Relaxed structures: TaNbWSi6

In TaNbWSi6, every W atom was replaced by Ti, V or Mo. Each began in the structure of TaNbWSi6, and the atoms and the lattice relaxed within its symmetry.

TaNbWSi6 (P2), relaxed in r2SCAN (our DFT code):
{"group": "P2", "cell": {"a": 4.714, "b": 6.524, "c": 4.748, "beta": 119.75}, "sites": [["Nb", "1b", 0, 0.3324, 0.5], ["Si", "2e", 0.1594, 0.6666, 0.3206], ["Si", "2e", 0.1609, 0.9983, 0.8429], ["Si", "2e", 0.3176, 0.335, 0.1559], ["Ta", "1d", 0.5, 0.0001, 0.5], ["W", "1c", 0.5, 0.6676, 0]]}

TaNbWSi6 (P2), relaxed in BEEF-vdW (VASP):
{"group": "P2", "cell": {"a": 4.733, "b": 6.553, "c": 4.764, "beta": 119.76}, "sites": [["Nb", "1b", 0, 0.3324, 0.5], ["Si", "2e", 0.1594, 0.6664, 0.3211], ["Si", "2e", 0.1607, 0.9985, 0.842], ["Si", "2e", 0.3181, 0.3351, 0.1565], ["Ta", "1d", 0.5, 0.0001, 0.5], ["W", "1c", 0.5, 0.6675, 0]]}

TaNbWSi6 (P2), relaxed in AM05 (VASP):
{"group": "P2", "cell": {"a": 4.688, "b": 6.519, "c": 4.715, "beta": 119.79}, "sites": [["Nb", "1b", 0, 0.3327, 0.5], ["Si", "2e", 0.16, 0.6667, 0.3216], ["Si", "2e", 0.1611, 0.9982, 0.8417], ["Si", "2e", 0.3196, 0.3352, 0.1575], ["Ta", "1d", 0.5, 0.9998, 0.5], ["W", "1c", 0.5, 0.6676, 0]]}

TaNbWSi6 (P2), relaxed in r2SCAN+SOC (our DFT code):
{"group": "P2", "cell": {"a": 4.713, "b": 6.522, "c": 4.747, "beta": 119.75}, "sites": [["Nb", "1b", 0, 0.3325, 0.5], ["Si", "2e", 0.1592, 0.6666, 0.3201], ["Si", "2e", 0.1607, 0.9984, 0.8427], ["Si", "2e", 0.3177, 0.3349, 0.1561], ["Ta", "1d", 0.5, 0.9998, 0.5], ["W", "1c", 0.5, 0.6677, 0]]}

TaNbWSi6 (P2), relaxed in HSE06 (our DFT code):
{"group": "P2", "cell": {"a": 4.709, "b": 6.504, "c": 4.744, "beta": 119.72}, "sites": [["Nb", "1b", 0, 0.3321, 0.5], ["Si", "2e", 0.1593, 0.6664, 0.3212], ["Si", "2e", 0.1609, 0.9985, 0.8426], ["Si", "2e", 0.3178, 0.335, 0.1558], ["Ta", "1d", 0.5, 0.0003, 0.5], ["W", "1c", 0.5, 0.6677, 0]]}

TaNbTiSi6 (P2), relaxed in BEEF-vdW (VASP):
{"group": "P2", "cell": {"a": 4.762, "b": 6.591, "c": 4.774, "beta": 119.9}, "sites": [["Nb", "1b", 0, 0.3325, 0.5], ["Si", "2e", 0.1556, 0.6662, 0.3127], ["Si", "2e", 0.1641, 0.9976, 0.8402], ["Si", "2e", 0.3246, 0.3363, 0.1595], ["Ta", "1d", 0.5, 0.9999, 0.5], ["Ti", "1c", 0.5, 0.6675, 0]]}

TaNbTiSi6 (P2), relaxed in AM05 (VASP):
{"group": "P2", "cell": {"a": 4.721, "b": 6.551, "c": 4.732, "beta": 119.91}, "sites": [["Nb", "1b", 0, 0.3326, 0.5], ["Si", "2e", 0.1568, 0.6664, 0.3144], ["Si", "2e", 0.1644, 0.9974, 0.8401], ["Si", "2e", 0.3255, 0.3361, 0.1602], ["Ta", "1d", 0.5, 0.9999, 0.5], ["Ti", "1c", 0.5, 0.6675, 0]]}

TaNbTiSi6 (P2), relaxed in r2SCAN+SOC (our DFT code):
{"group": "P2", "cell": {"a": 4.75, "b": 6.568, "c": 4.762, "beta": 119.91}, "sites": [["Nb", "1d", 0.5, 0.6674, 0.5], ["Si", "2e", 0.1562, 0.3335, 0.3116], ["Si", "2e", 0.1644, 0.6641, 0.8403], ["Si", "2e", 0.3234, 0.0023, 0.1596], ["Ta", "1b", 0, 0.0001, 0.5], ["Ti", "1c", 0.5, 0.3325, 0]]}

TaNbTiSi6 (P2), relaxed in HSE06 (our DFT code):
{"group": "P2", "cell": {"a": 4.742, "b": 6.548, "c": 4.757, "beta": 119.88}, "sites": [["Nb", "1b", 0, 0.3327, 0.5], ["Si", "2e", 0.1548, 0.6661, 0.311], ["Si", "2e", 0.1639, 0.998, 0.8398], ["Si", "2e", 0.3249, 0.3359, 0.1599], ["Ta", "1d", 0.5, 0.9997, 0.5], ["Ti", "1c", 0.5, 0.6675, 0]]}

TaNbVSi6 (P2), relaxed in r2SCAN (our DFT code):
{"group": "P2", "cell": {"a": 4.686, "b": 6.489, "c": 4.73, "beta": 119.69}, "sites": [["Nb", "1b", 0, 0.3308, 0.5], ["Si", "2e", 0.1572, 0.6664, 0.3159], ["Si", "2e", 0.1659, 0.9935, 0.8453], ["Si", "2e", 0.321, 0.3401, 0.1544], ["Ta", "1d", 0.5, 0.0014, 0.5], ["V", "1c", 0.5, 0.6677, 0]]}

TaNbVSi6 (P2), relaxed in PBEsol (our DFT code):
{"group": "P2", "cell": {"a": 4.673, "b": 6.482, "c": 4.712, "beta": 119.72}, "sites": [["Nb", "1b", 0, 0.3307, 0.5], ["Si", "2e", 0.1583, 0.6663, 0.3183], ["Si", "2e", 0.1663, 0.9936, 0.8442], ["Si", "2e", 0.3224, 0.3402, 0.1554], ["Ta", "1d", 0.5, 0.0016, 0.5], ["V", "1c", 0.5, 0.6676, 0]]}

TaNbVSi6 (P2), relaxed in BEEF-vdW (VASP):
{"group": "P2", "cell": {"a": 4.703, "b": 6.516, "c": 4.745, "beta": 119.69}, "sites": [["Nb", "1b", 0, 0.3307, 0.5], ["Si", "2e", 0.1574, 0.6662, 0.3168], ["Si", "2e", 0.1659, 0.9936, 0.8447], ["Si", "2e", 0.3214, 0.3403, 0.1547], ["Ta", "1d", 0.5, 0.0015, 0.5], ["V", "1c", 0.5, 0.6677, 0]]}

TaNbVSi6 (P2), relaxed in AM05 (VASP):
{"group": "P2", "cell": {"a": 4.664, "b": 6.478, "c": 4.702, "beta": 119.73}, "sites": [["Nb", "1b", 0, 0.3307, 0.5], ["Si", "2e", 0.1584, 0.6664, 0.3181], ["Si", "2e", 0.1662, 0.9935, 0.8445], ["Si", "2e", 0.3226, 0.3401, 0.1555], ["Ta", "1d", 0.5, 0.0015, 0.5], ["V", "1c", 0.5, 0.6678, 0]]}

TaNbVSi6 (P2), relaxed in r2SCAN+SOC (our DFT code):
{"group": "P2", "cell": {"a": 4.686, "b": 6.489, "c": 4.729, "beta": 119.69}, "sites": [["Nb", "1d", 0.5, 0.6693, 0.5], ["Si", "2e", 0.1589, 0.3336, 0.3162], ["Si", "2e", 0.1666, 0.6598, 0.8457], ["Si", "2e", 0.3204, 0.0066, 0.1545], ["Ta", "1b", 0, 0.9985, 0.5], ["V", "1c", 0.5, 0.3322, 0]]}

TaNbVSi6 (P2), relaxed in HSE06 (our DFT code):
{"group": "P2", "cell": {"a": 4.676, "b": 6.469, "c": 4.721, "beta": 119.67}, "sites": [["Nb", "1b", 0, 0.3309, 0.5], ["Si", "2e", 0.157, 0.6661, 0.3166], ["Si", "2e", 0.1659, 0.9933, 0.845], ["Si", "2e", 0.3215, 0.3405, 0.1544], ["Ta", "1d", 0.5, 0.0013, 0.5], ["V", "1c", 0.5, 0.6678, 0]]}

TaNbMoSi6 (P2), relaxed in r2SCAN (our DFT code):
{"group": "P2", "cell": {"a": 4.709, "b": 6.529, "c": 4.749, "beta": 119.72}, "sites": [["Mo", "1c", 0.5, 0.6675, 0], ["Nb", "1b", 0, 0.3313, 0.5], ["Si", "2e", 0.1595, 0.6667, 0.3206], ["Si", "2e", 0.1626, 0.9978, 0.8439], ["Si", "2e", 0.3182, 0.3355, 0.155], ["Ta", "1d", 0.5, 0.0013, 0.5]]}

TaNbMoSi6 (P2), relaxed in BEEF-vdW (VASP):
{"group": "P2", "cell": {"a": 4.727, "b": 6.558, "c": 4.765, "beta": 119.72}, "sites": [["Mo", "1c", 0.5, 0.6675, 0], ["Nb", "1b", 0, 0.3313, 0.5], ["Si", "2e", 0.1595, 0.6665, 0.3211], ["Si", "2e", 0.1625, 0.9978, 0.8431], ["Si", "2e", 0.3187, 0.3357, 0.1555], ["Ta", "1d", 0.5, 0.0012, 0.5]]}

TaNbMoSi6 (P2), relaxed in AM05 (VASP):
{"group": "P2", "cell": {"a": 4.685, "b": 6.522, "c": 4.717, "beta": 119.76}, "sites": [["Mo", "1c", 0.5, 0.6676, 0], ["Nb", "1b", 0, 0.3316, 0.5], ["Si", "2e", 0.1601, 0.6667, 0.3217], ["Si", "2e", 0.1628, 0.9974, 0.8426], ["Si", "2e", 0.3203, 0.3358, 0.1566], ["Ta", "1d", 0.5, 0.0009, 0.5]]}

TaNbMoSi6 (P2), relaxed in r2SCAN+SOC (our DFT code):
{"group": "P2", "cell": {"a": 4.709, "b": 6.527, "c": 4.75, "beta": 119.72}, "sites": [["Mo", "1c", 0.5, 0.3324, 0], ["Nb", "1d", 0.5, 0.6687, 0.5], ["Si", "2e", 0.161, 0.3333, 0.3203], ["Si", "2e", 0.1632, 0.6646, 0.845], ["Si", "2e", 0.3185, 0.0022, 0.1561], ["Ta", "1b", 0, 0.9988, 0.5]]}

TaNbMoSi6 (P2), relaxed in HSE06 (our DFT code):
{"group": "P2", "cell": {"a": 4.7, "b": 6.505, "c": 4.743, "beta": 119.67}, "sites": [["Mo", "1c", 0.5, 0.6676, 0], ["Nb", "1b", 0, 0.3307, 0.5], ["Si", "2e", 0.1593, 0.6665, 0.3212], ["Si", "2e", 0.1629, 0.9978, 0.8442], ["Si", "2e", 0.3183, 0.3357, 0.1543], ["Ta", "1d", 0.5, 0.0017, 0.5]]}
